Relaxed structures: ZrSi

In ZrSi, one Si atom in 12 was replaced by Mn, Pt or Au. All runs used one cell of 24 atoms, in which the atoms and the lattice relaxed.

Mn substituting for Si in ZrSi (Cmcm), 1 in 12, spin-polarized, relaxed in r2SCAN:
{"group": "Imm2", "cell": {"a": 7.564, "b": 11.322, "c": 9.992}, "sites": [["Mn", "2a", 0, 0, 0.0491], ["Si", "2b", 0, 0.5, 0.5482], ["Si", "4c", 0.2476, 0, 0.2008], ["Si", "4d", 0, 0.1663, 0.547], ["Si", "4d", 0, 0.331, 0.0473], ["Si", "8e", 0.2496, 0.1668, 0.7021], ["Zr", "2a", 0, 0, 0.7674], ["Zr", "2b", 0, 0.5, 0.2694], ["Zr", "4c", 0.2482, 0.5, 0.9816], ["Zr", "4d", 0, 0.1677, 0.2732], ["Zr", "4d", 0, 0.3338, 0.7695], ["Zr", "8e", 0.2475, 0.3323, 0.4797]]}

Mn substituting for Si in ZrSi (Cmcm), 1 in 12, spin-polarized, relaxed in PBEsol:
{"group": "Imm2", "cell": {"a": 7.485, "b": 11.244, "c": 9.877}, "sites": [["Mn", "2a", 0, 0, 0.0432], ["Si", "2b", 0, 0.5, 0.5467], ["Si", "4c", 0.2433, 0, 0.1993], ["Si", "4d", 0, 0.1687, 0.5451], ["Si", "4d", 0, 0.3336, 0.0463], ["Si", "8e", 0.2491, 0.1672, 0.704], ["Zr", "2a", 0, 0, 0.7769], ["Zr", "2b", 0, 0.5, 0.2686], ["Zr", "4c", 0.25, 0, 0.481], ["Zr", "4d", 0, 0.1659, 0.2694], ["Zr", "4d", 0, 0.3359, 0.7685], ["Zr", "8e", 0.2462, 0.1637, 0.9823]]}

Mn substituting for Si in ZrSi (Cmcm), 1 in 12, spin-polarized, relaxed in r2SCAN+rVV10:
{"group": "Imm2", "cell": {"a": 7.55, "b": 11.293, "c": 9.974}, "sites": [["Mn", "2a", 0, 0, 0.049], ["Si", "2b", 0, 0.5, 0.5481], ["Si", "4c", 0.2476, 0, 0.2008], ["Si", "4d", 0, 0.1663, 0.547], ["Si", "4d", 0, 0.331, 0.0473], ["Si", "8e", 0.2496, 0.1669, 0.7021], ["Zr", "2a", 0, 0, 0.768], ["Zr", "2b", 0, 0.5, 0.2695], ["Zr", "4c", 0.2482, 0.5, 0.9814], ["Zr", "4d", 0, 0.1676, 0.2732], ["Zr", "4d", 0, 0.3338, 0.7696], ["Zr", "8e", 0.2476, 0.3324, 0.4796]]}

Mn substituting for Si in ZrSi (Cmcm), 1 in 12, spin-polarized, relaxed in HSE06:
{"group": "Imm2", "cell": {"a": 7.559, "b": 11.267, "c": 9.986}, "sites": [["Mn", "2b", 0, 0.5, 0.2026], ["Si", "2a", 0, 0, 0.7024], ["Si", "4c", 0.2492, 0.5, 0.0477], ["Si", "4d", 0, 0.1702, 0.203], ["Si", "4d", 0, 0.3348, 0.7032], ["Si", "8e", 0.2499, 0.3332, 0.5477], ["Zr", "2a", 0, 0, 0.9799], ["Zr", "2b", 0, 0.5, 0.485], ["Zr", "4c", 0.2474, 0, 0.2685], ["Zr", "4d", 0, 0.167, 0.4798], ["Zr", "4d", 0, 0.3319, 0.9751], ["Zr", "8e", 0.2444, 0.1695, 0.7712]]}

Mn substituting for Si in ZrSi (Cmcm), 1 in 12, spin-polarized, relaxed in HISS:
{"group": "Imm2", "cell": {"a": 7.542, "b": 11.252, "c": 9.973}, "sites": [["Mn", "2a", 0, 0, 0.0469], ["Si", "2b", 0, 0.5, 0.5483], ["Si", "4c", 0.2499, 0, 0.2023], ["Si", "4d", 0, 0.1649, 0.5471], ["Si", "4d", 0, 0.3296, 0.0476], ["Si", "8e", 0.2499, 0.1668, 0.7019], ["Zr", "2a", 0, 0, 0.764], ["Zr", "2b", 0, 0.5, 0.2704], ["Zr", "4c", 0.2472, 0.5, 0.9814], ["Zr", "4d", 0, 0.1682, 0.2754], ["Zr", "4d", 0, 0.3327, 0.7705], ["Zr", "8e", 0.2437, 0.33, 0.4786]]}

Pt substituting for Si in ZrSi (Cmcm), 1 in 12, relaxed in r2SCAN:
{"group": "Imm2", "cell": {"a": 7.547, "b": 11.407, "c": 9.982}, "sites": [["Pt", "2b", 0, 0.5, 0.1992], ["Si", "2a", 0, 0, 0.7035], ["Si", "4c", 0.2491, 0.5, 0.0478], ["Si", "4d", 0, 0.167, 0.2039], ["Si", "4d", 0, 0.335, 0.7029], ["Si", "8e", 0.2496, 0.3338, 0.5469], ["Zr", "2a", 0, 0, 0.9804], ["Zr", "2b", 0, 0.5, 0.4811], ["Zr", "4c", 0.2488, 0, 0.2692], ["Zr", "4d", 0, 0.166, 0.4824], ["Zr", "4d", 0, 0.3311, 0.9767], ["Zr", "8e", 0.2481, 0.168, 0.7707]]}

Pt substituting for Si in ZrSi (Cmcm), 1 in 12, relaxed in PBEsol:
{"group": "Imm2", "cell": {"a": 7.508, "b": 11.295, "c": 9.913}, "sites": [["Pt", "2a", 0, 0, 0.0504], ["Si", "2b", 0, 0.5, 0.5457], ["Si", "4c", 0.2493, 0, 0.2031], ["Si", "4d", 0, 0.1648, 0.5465], ["Si", "4d", 0, 0.3328, 0.0454], ["Si", "8e", 0.2496, 0.1662, 0.7037], ["Zr", "2a", 0, 0, 0.7694], ["Zr", "2b", 0, 0.5, 0.2695], ["Zr", "4c", 0.2486, 0.5, 0.9808], ["Zr", "4d", 0, 0.1687, 0.273], ["Zr", "4d", 0, 0.334, 0.7678], ["Zr", "8e", 0.2479, 0.3319, 0.4793]]}

Pt substituting for Si in ZrSi (Cmcm), 1 in 12, relaxed in r2SCAN+rVV10:
{"group": "Imm2", "cell": {"a": 7.533, "b": 11.377, "c": 9.965}, "sites": [["Pt", "2a", 0, 0, 0.0508], ["Si", "2b", 0, 0.5, 0.5465], ["Si", "4c", 0.2492, 0, 0.2023], ["Si", "4d", 0, 0.165, 0.5471], ["Si", "4d", 0, 0.3329, 0.0461], ["Si", "8e", 0.2496, 0.1662, 0.7031], ["Zr", "2a", 0, 0, 0.7692], ["Zr", "2b", 0, 0.5, 0.2697], ["Zr", "4c", 0.2487, 0.5, 0.9806], ["Zr", "4d", 0, 0.1688, 0.2733], ["Zr", "4d", 0, 0.334, 0.7678], ["Zr", "8e", 0.2481, 0.332, 0.4791]]}

Pt substituting for Si in ZrSi (Cmcm), 1 in 12, relaxed in HSE06:
{"group": "Imm2", "cell": {"a": 7.519, "b": 11.367, "c": 9.959}, "sites": [["Pt", "2a", 0, 0, 0.0516], ["Si", "2b", 0, 0.5, 0.5462], ["Si", "4c", 0.2488, 0, 0.2026], ["Si", "4d", 0, 0.165, 0.5465], ["Si", "4d", 0, 0.3329, 0.0453], ["Si", "8e", 0.2496, 0.1662, 0.7037], ["Zr", "2a", 0, 0, 0.769], ["Zr", "2b", 0, 0.5, 0.2698], ["Zr", "4c", 0.2487, 0.5, 0.9806], ["Zr", "4d", 0, 0.1687, 0.2736], ["Zr", "4d", 0, 0.334, 0.7677], ["Zr", "8e", 0.2483, 0.3323, 0.4791]]}

Pt substituting for Si in ZrSi (Cmcm), 1 in 12, relaxed in HISS:
{"group": "Imm2", "cell": {"a": 7.497, "b": 11.349, "c": 9.941}, "sites": [["Pt", "2a", 0, 0, 0.0523], ["Si", "2b", 0, 0.5, 0.5468], ["Si", "4c", 0.2488, 0, 0.202], ["Si", "4d", 0, 0.1651, 0.5469], ["Si", "4d", 0, 0.3329, 0.0458], ["Si", "8e", 0.2496, 0.1663, 0.7032], ["Zr", "2a", 0, 0, 0.7689], ["Zr", "2b", 0, 0.5, 0.27], ["Zr", "4c", 0.2487, 0.5, 0.9804], ["Zr", "4d", 0, 0.1687, 0.2739], ["Zr", "4d", 0, 0.3339, 0.7678], ["Zr", "8e", 0.2484, 0.3323, 0.4789]]}

Au substituting for Si in ZrSi (Cmcm), 1 in 12, relaxed in r2SCAN:
{"group": "Imm2", "cell": {"a": 7.569, "b": 11.374, "c": 10.01}, "sites": [["Au", "2a", 0, 0, 0.0489], ["Si", "2b", 0, 0.5, 0.5471], ["Si", "4c", 0.2479, 0.5, 0.704], ["Si", "4d", 0, 0.1641, 0.5478], ["Si", "4d", 0, 0.3316, 0.0468], ["Si", "8e", 0.2499, 0.3338, 0.2025], ["Zr", "2a", 0, 0, 0.7647], ["Zr", "2b", 0, 0.5, 0.2702], ["Zr", "4c", 0.2479, 0.5, 0.9811], ["Zr", "4d", 0, 0.1695, 0.2749], ["Zr", "4d", 0, 0.3327, 0.7687], ["Zr", "8e", 0.2445, 0.3297, 0.4782]]}

Au substituting for Si in ZrSi (Cmcm), 1 in 12, relaxed in PBEsol:
{"group": "Imm2", "cell": {"a": 7.527, "b": 11.266, "c": 9.941}, "sites": [["Au", "2a", 0, 0, 0.0487], ["Si", "2b", 0, 0.5, 0.5462], ["Si", "4c", 0.248, 0.5, 0.7046], ["Si", "4d", 0, 0.1639, 0.5472], ["Si", "4d", 0, 0.3315, 0.046], ["Si", "8e", 0.2499, 0.3339, 0.2032], ["Zr", "2a", 0, 0, 0.7653], ["Zr", "2b", 0, 0.5, 0.2702], ["Zr", "4c", 0.2477, 0.5, 0.9811], ["Zr", "4d", 0, 0.1693, 0.2746], ["Zr", "4d", 0, 0.3328, 0.7688], ["Zr", "8e", 0.2444, 0.3298, 0.4781]]}

Au substituting for Si in ZrSi (Cmcm), 1 in 12, relaxed in r2SCAN+rVV10:
{"group": "Imm2", "cell": {"a": 7.554, "b": 11.344, "c": 9.993}, "sites": [["Au", "2a", 0, 0, 0.0489], ["Si", "2b", 0, 0.5, 0.547], ["Si", "4c", 0.2479, 0.5, 0.704], ["Si", "4d", 0, 0.1641, 0.5478], ["Si", "4d", 0, 0.3316, 0.0468], ["Si", "8e", 0.2499, 0.3338, 0.2024], ["Zr", "2a", 0, 0, 0.7651], ["Zr", "2b", 0, 0.5, 0.2704], ["Zr", "4c", 0.2479, 0.5, 0.9809], ["Zr", "4d", 0, 0.1694, 0.275], ["Zr", "4d", 0, 0.3327, 0.7689], ["Zr", "8e", 0.2446, 0.3298, 0.478]]}

Au substituting for Si in ZrSi (Cmcm), 1 in 12, relaxed in HSE06:
{"group": "Imm2", "cell": {"a": 7.545, "b": 11.328, "c": 9.987}, "sites": [["Au", "2b", 0, 0.5, 0.2004], ["Si", "2a", 0, 0, 0.7032], ["Si", "4c", 0.248, 0, 0.5457], ["Si", "4d", 0, 0.1686, 0.2039], ["Si", "4d", 0, 0.3359, 0.7028], ["Si", "8e", 0.2499, 0.1662, 0.0471], ["Zr", "2a", 0, 0, 0.9794], ["Zr", "2b", 0, 0.5, 0.4852], ["Zr", "4c", 0.2478, 0, 0.2691], ["Zr", "4d", 0, 0.1674, 0.4811], ["Zr", "4d", 0, 0.3307, 0.9746], ["Zr", "8e", 0.2445, 0.1702, 0.7722]]}

Au substituting for Si in ZrSi (Cmcm), 1 in 12, relaxed in HISS:
{"group": "Imm2", "cell": {"a": 7.524, "b": 11.31, "c": 9.968}, "sites": [["Au", "2a", 0, 0, 0.0502], ["Si", "2b", 0, 0.5, 0.5473], ["Si", "4c", 0.2479, 0.5, 0.7039], ["Si", "4d", 0, 0.1642, 0.5476], ["Si", "4d", 0, 0.3315, 0.0466], ["Si", "8e", 0.2498, 0.3338, 0.2024], ["Zr", "2a", 0, 0, 0.7648], ["Zr", "2b", 0, 0.5, 0.2707], ["Zr", "4c", 0.2479, 0.5, 0.9807], ["Zr", "4d", 0, 0.1693, 0.2756], ["Zr", "4d", 0, 0.3326, 0.7689], ["Zr", "8e", 0.2446, 0.3299, 0.4777]]}
